Relaxed structures: MgZr2Mo

One point defect at a time was put into MgZr2Mo: Mg vacancy; Mo-on-Mg antisite; H interstitial. The perfect cell has 32 atoms. Its lattice was held, and the atoms relaxed.

A neutral Mg vacancy in MgZr2Mo (P4/mmm), 32-atom cell, relaxed in r2SCAN:
{"group": "I4/mmm", "cell": {"a": 9.724, "c": 13.966}, "sites": [["Mg", "2b", 0, 0, 0.5], ["Mg", "4c", 0, 0.5, 0], ["Mg", "8h", 0.2434, 0.2434, 0.5], ["Mo", "4d", 0, 0.5, 0.25], ["Mo", "4e", 0, 0, 0.2562], ["Mo", "8f", 0.25, 0.25, 0.25], ["Zr", "16n", 0, 0.2443, 0.1393], ["Zr", "16n", 0, 0.2523, 0.3584]]}

A neutral Mg vacancy in MgZr2Mo (P4/mmm), 32-atom cell, relaxed in PBEsol:
{"group": "I4/mmm", "cell": {"a": 9.626, "c": 13.764}, "sites": [["Mg", "2b", 0, 0, 0.5], ["Mg", "4c", 0, 0.5, 0], ["Mg", "8h", 0.244, 0.244, 0.5], ["Mo", "4d", 0, 0.5, 0.25], ["Mo", "4e", 0, 0, 0.2562], ["Mo", "8f", 0.25, 0.25, 0.25], ["Zr", "16n", 0, 0.2434, 0.1383], ["Zr", "16n", 0, 0.2525, 0.3588]]}

A neutral Mo-on-Mg antisite in MgZr2Mo (P4/mmm), 32-atom cell, relaxed in r2SCAN:
{"group": "I4/mmm", "cell": {"a": 9.724, "c": 13.966}, "sites": [["Mg", "2b", 0, 0, 0.5], ["Mg", "4c", 0, 0.5, 0], ["Mg", "8h", 0.2478, 0.2478, 0.5], ["Mo", "2a", 0, 0, 0], ["Mo", "4d", 0, 0.5, 0.25], ["Mo", "4e", 0, 0, 0.253], ["Mo", "8f", 0.25, 0.25, 0.25], ["Zr", "16n", 0, 0.2404, 0.1345], ["Zr", "16n", 0, 0.2523, 0.3568]]}

A neutral Mo-on-Mg antisite in MgZr2Mo (P4/mmm), 32-atom cell, relaxed in PBEsol:
{"group": "I4/mmm", "cell": {"a": 9.626, "c": 13.764}, "sites": [["Mg", "2b", 0, 0, 0.5], ["Mg", "4c", 0, 0.5, 0], ["Mg", "8h", 0.2477, 0.2477, 0.5], ["Mo", "2a", 0, 0, 0], ["Mo", "4d", 0, 0.5, 0.25], ["Mo", "4e", 0, 0, 0.2519], ["Mo", "8f", 0.25, 0.25, 0.25], ["Zr", "16n", 0, 0.2408, 0.1341], ["Zr", "16n", 0, 0.2523, 0.3574]]}

A neutral H interstitial in MgZr2Mo (P4/mmm), 32-atom cell, relaxed in r2SCAN:
{"group": "Fmm2", "cell": {"a": 13.752, "b": 13.966, "c": 13.752}, "sites": [["H", "4a", 0, 0, 0.4365], ["Mg", "8d", 0.1239, 0, 0.1256], ["Mg", "8d", 0.1243, 0, 0.8763], ["Mg", "8d", 0.1276, 0, 0.6273], ["Mg", "8d", 0.1302, 0, 0.3745], ["Mo", "16e", 0.1249, 0.248, 0.3756], ["Mo", "16e", 0.125, 0.2475, 0.6257], ["Zr", "8c", 0, 0.1358, 0.5002], ["Zr", "8c", 0, 0.1399, 0.7504], ["Zr", "8c", 0, 0.1428, 0.2474], ["Zr", "8c", 0, 0.1432, 0.9998], ["Zr", "16e", 0.2485, 0.141, 0.0014], ["Zr", "16e", 0.2496, 0.1409, 0.2513]]}

A neutral H interstitial in MgZr2Mo (P4/mmm), 32-atom cell, relaxed in PBEsol:
{"group": "Fmm2", "cell": {"a": 13.613, "b": 13.764, "c": 13.613}, "sites": [["H", "4a", 0, 0, 0.4371], ["Mg", "8d", 0.1243, 0, 0.1257], ["Mg", "8d", 0.1244, 0, 0.8762], ["Mg", "8d", 0.1269, 0, 0.6266], ["Mg", "8d", 0.1308, 0, 0.3745], ["Mo", "16e", 0.1249, 0.2486, 0.3756], ["Mo", "16e", 0.1249, 0.2484, 0.6256], ["Zr", "8c", 0, 0.1363, 0.5005], ["Zr", "8c", 0, 0.1398, 0.7504], ["Zr", "8c", 0, 0.1418, 0.2482], ["Zr", "8c", 0, 0.1419, 0.0001], ["Zr", "16e", 0.2485, 0.1406, 0.0012], ["Zr", "16e", 0.2499, 0.1404, 0.2511]]}
